Relaxed structures: Y3Pt2Ni

The outermost plane of Pt on both faces of a (110) film of Y3Pt2Ni was replaced by Co, Ir or Au. The film has 30 atoms in its cell. They relaxed, at the in-plane lattice that an earlier step gave it.

A (110) film of Y3Pt2Ni, about 12 Å thick ({110} on the underlying cubic axes), relaxed in PBEsol:
30
Lattice="10.253 0 0 0 4.8303 0 0 0 22.6606" pbc="T T F"
Y 0 2.415 6.402
Y 3.431 2.415 6.477
Y 6.822 2.415 6.477
Pt 1.732 0 6.7
Pt 8.521 0 6.7
Ni 5.126 0 6.871
Ni 5.126 2.415 8.691
Pt 1.712 2.415 8.822
Pt 8.541 2.415 8.822
Y 0 0 8.918
Y 3.462 0 8.941
Y 6.791 0 8.941
Pt 1.734 0 11.33
Ni 5.126 0 11.33
Pt 8.519 0 11.33
Y 0 2.415 11.33
Y 3.464 2.415 11.33
Y 6.789 2.415 11.33
Y 0 0 13.743
Y 3.462 0 13.719
Y 6.791 0 13.719
Pt 1.712 2.415 13.838
Pt 8.541 2.415 13.838
Ni 5.126 2.415 13.969
Ni 5.126 0 15.79
Pt 1.732 0 15.961
Pt 8.521 0 15.961
Y 3.431 2.415 16.184
Y 6.822 2.415 16.184
Y 0 2.415 16.259

A (110) film of Y3Pt2Ni, about 12 Å thick ({110} on the underlying cubic axes), relaxed in r2SCAN:
30
Lattice="10.253 0 0 0 4.8303 0 0 0 22.6606" pbc="T T F"
Y 0 2.415 6.311
Y 3.437 2.415 6.382
Y 6.816 2.415 6.382
Pt 1.733 0 6.609
Pt 8.52 0 6.609
Ni 5.126 0 6.789
Ni 5.126 2.415 8.655
Pt 1.719 2.415 8.774
Pt 8.534 2.415 8.774
Y 0 0 8.87
Y 3.461 0 8.896
Y 6.792 0 8.896
Pt 1.734 0 11.33
Ni 5.126 0 11.33
Pt 8.519 0 11.33
Y 0 2.415 11.33
Y 3.462 2.415 11.33
Y 6.791 2.415 11.33
Y 0 0 13.791
Y 3.461 0 13.765
Y 6.792 0 13.765
Pt 1.719 2.415 13.886
Pt 8.534 2.415 13.886
Ni 5.126 2.415 14.006
Ni 5.126 0 15.872
Pt 1.733 0 16.052
Pt 8.52 0 16.052
Y 0 2.415 16.35
Y 3.437 2.415 16.279
Y 6.816 2.415 16.279

A (110) film of Y3Pt2Ni, about 12 Å thick ({110} on the underlying cubic axes), with Co for the outermost Pt, relaxed in PBEsol:
30
Lattice="10.253 0 0 0 4.8303 0 0 0 22.8596" pbc="T T F"
Y 0 2.415 6.599
Y 3.402 2.415 6.63
Y 6.851 2.415 6.63
Co 1.727 0 7.002
Ni 5.126 0 6.965
Co 8.526 0 7.002
Pt 1.737 2.415 8.936
Ni 5.126 2.415 8.852
Pt 8.516 2.415 8.936
Y 0 0 9.006
Y 3.442 0 9.038
Y 6.811 0 9.038
Pt 1.736 0 11.43
Ni 5.126 0 11.43
Pt 8.517 0 11.43
Y 0 2.415 11.43
Y 3.465 2.415 11.43
Y 6.788 2.415 11.43
Y 3.442 0 13.821
Y 6.811 0 13.821
Y 0 0 13.854
Pt 1.737 2.415 13.924
Pt 8.516 2.415 13.924
Ni 5.126 2.415 14.008
Co 1.727 0 15.857
Ni 5.126 0 15.894
Co 8.526 0 15.857
Y 3.402 2.415 16.23
Y 6.851 2.415 16.23
Y 0 2.415 16.261

A (110) film of Y3Pt2Ni, about 12 Å thick ({110} on the underlying cubic axes), with Co for the outermost Pt, relaxed in r2SCAN:
30
Lattice="10.253 0 0 0 4.8303 0 0 0 22.8596" pbc="T T F"
Y 0 2.415 6.491
Y 3.4 2.415 6.534
Y 6.853 2.415 6.534
Co 1.713 0 6.891
Ni 5.126 0 6.885
Co 8.54 0 6.891
Ni 5.126 2.415 8.839
Pt 1.741 2.415 8.88
Pt 8.512 2.415 8.88
Y 0 0 8.957
Y 3.442 0 8.993
Y 6.811 0 8.993
Pt 1.734 0 11.43
Ni 5.126 0 11.43
Pt 8.519 0 11.43
Y 0 2.415 11.43
Y 3.463 2.415 11.43
Y 6.79 2.415 11.43
Y 0 0 13.903
Y 3.442 0 13.867
Y 6.811 0 13.867
Pt 1.741 2.415 13.98
Ni 5.126 2.415 14.021
Pt 8.512 2.415 13.98
Co 1.713 0 15.969
Ni 5.126 0 15.975
Co 8.54 0 15.969
Y 3.4 2.415 16.326
Y 6.853 2.415 16.326
Y 0 2.415 16.369

A (110) film of Y3Pt2Ni, about 12 Å thick ({110} on the underlying cubic axes), with Ir for the outermost Pt, relaxed in PBEsol:
30
Lattice="10.253 0 0 0 4.8303 0 0 0 22.8596" pbc="T T F"
Y 0 2.415 6.526
Y 3.381 2.415 6.582
Y 6.871 2.415 6.582
Ir 1.736 0 6.856
Ir 8.516 0 6.856
Ni 5.126 0 6.956
Ni 5.126 2.415 8.814
Y 0 0 8.999
Y 3.446 0 9.026
Y 6.807 0 9.026
Pt 1.728 2.415 8.975
Pt 8.525 2.415 8.975
Pt 1.742 0 11.43
Ni 5.126 0 11.43
Pt 8.511 0 11.43
Y 0 2.415 11.43
Y 3.469 2.415 11.43
Y 6.784 2.415 11.43
Y 3.446 0 13.834
Y 6.807 0 13.834
Y 0 0 13.861
Pt 1.728 2.415 13.885
Pt 8.525 2.415 13.885
Ni 5.126 2.415 14.046
Ni 5.126 0 15.903
Ir 1.736 0 16.004
Ir 8.516 0 16.004
Y 0 2.415 16.333
Y 3.381 2.415 16.278
Y 6.871 2.415 16.278

A (110) film of Y3Pt2Ni, about 12 Å thick ({110} on the underlying cubic axes), with Ir for the outermost Pt, relaxed in r2SCAN:
30
Lattice="10.253 0 0 0 4.8303 0 0 0 22.8596" pbc="T T F"
Y 0 2.415 6.432
Y 3.386 2.415 6.489
Y 6.867 2.415 6.489
Ir 1.736 0 6.767
Ir 8.517 0 6.767
Ni 5.126 0 6.869
Ni 5.126 2.415 8.789
Y 0 0 8.947
Pt 1.732 2.415 8.933
Pt 8.521 2.415 8.933
Y 3.446 0 8.977
Y 6.807 0 8.977
Pt 1.743 0 11.43
Ni 5.126 0 11.43
Pt 8.509 0 11.43
Y 0 2.415 11.43
Y 3.468 2.415 11.43
Y 6.785 2.415 11.43
Y 0 0 13.912
Y 3.446 0 13.883
Y 6.807 0 13.883
Pt 1.732 2.415 13.926
Pt 8.521 2.415 13.926
Ni 5.126 2.415 14.071
Ni 5.126 0 15.991
Ir 1.736 0 16.092
Ir 8.517 0 16.092
Y 0 2.415 16.428
Y 3.386 2.415 16.371
Y 6.867 2.415 16.371

A (110) film of Y3Pt2Ni, about 12 Å thick ({110} on the underlying cubic axes), with Au for the outermost Pt, relaxed in PBEsol:
30
Lattice="10.253 0 0 0 4.8303 0 0 0 22.8596" pbc="T T F"
Y 0 2.415 6.469
Y 3.495 2.415 6.575
Y 6.758 2.415 6.575
Au 1.756 0 6.677
Au 8.497 0 6.677
Ni 5.126 0 6.982
Pt 1.698 2.415 8.832
Ni 5.126 2.415 8.827
Pt 8.555 2.415 8.832
Y 0 0 9.039
Y 3.476 0 9.065
Y 6.777 0 9.065
Pt 1.719 0 11.43
Ni 5.126 0 11.43
Pt 8.534 0 11.43
Y 0 2.415 11.43
Y 3.457 2.415 11.43
Y 6.796 2.415 11.43
Y 0 0 13.821
Y 3.476 0 13.794
Y 6.777 0 13.794
Pt 1.698 2.415 14.027
Ni 5.126 2.415 14.032
Pt 8.555 2.415 14.027
Ni 5.126 0 15.878
Au 1.756 0 16.183
Au 8.497 0 16.183
Y 3.495 2.415 16.285
Y 6.758 2.415 16.285
Y 0 2.415 16.391

A (110) film of Y3Pt2Ni, about 12 Å thick ({110} on the underlying cubic axes), with Au for the outermost Pt, relaxed in r2SCAN:
30
Lattice="10.253 0 0 0 4.8303 0 0 0 22.8596" pbc="T T F"
Y 0 2.415 6.38
Y 3.5 2.415 6.483
Y 6.753 2.415 6.483
Au 1.76 0 6.584
Au 8.493 0 6.584
Ni 5.126 0 6.909
Pt 1.702 2.415 8.779
Ni 5.126 2.415 8.791
Pt 8.551 2.415 8.779
Y 0 0 8.997
Y 3.473 0 9.023
Y 6.78 0 9.023
Pt 1.72 0 11.43
Ni 5.126 0 11.43
Pt 8.533 0 11.43
Y 0 2.415 11.43
Y 3.458 2.415 11.43
Y 6.795 2.415 11.43
Y 3.473 0 13.836
Y 6.78 0 13.836
Y 0 0 13.863
Pt 1.702 2.415 14.081
Ni 5.126 2.415 14.069
Pt 8.551 2.415 14.081
Ni 5.126 0 15.951
Au 1.76 0 16.275
Au 8.493 0 16.275
Y 3.5 2.415 16.376
Y 6.753 2.415 16.376
Y 0 2.415 16.48
